Relaxed structures: InP

Films of InP with (110) faces were cut to different thicknesses. Each has the bulk's composition, and bare surfaces. The in-plane lattice was held at the bulk's, and all atoms relaxed.

The (110) surface of InP (F-43m), 16.8 Å film, relaxed in PBE (GPAW):
16
Lattice="5.947 0 0 0 4.2052 0 0 0 27.718" pbc="T T F"
P 4.556 0 6.26
In 3.311 2.103 6.937
In 5.863 0 8.496
P 1.405 2.103 8.622
P 4.406 0 10.664
In 2.908 2.103 10.74
In 5.873 0 12.779
P 1.414 2.103 12.829
P 4.388 0 14.889
In 2.899 2.103 14.939
In 5.881 0 16.978
P 1.433 2.103 17.054
P 4.378 0 19.096
In 2.889 2.103 19.222
In 0.337 0 20.781
P 1.583 2.103 21.458
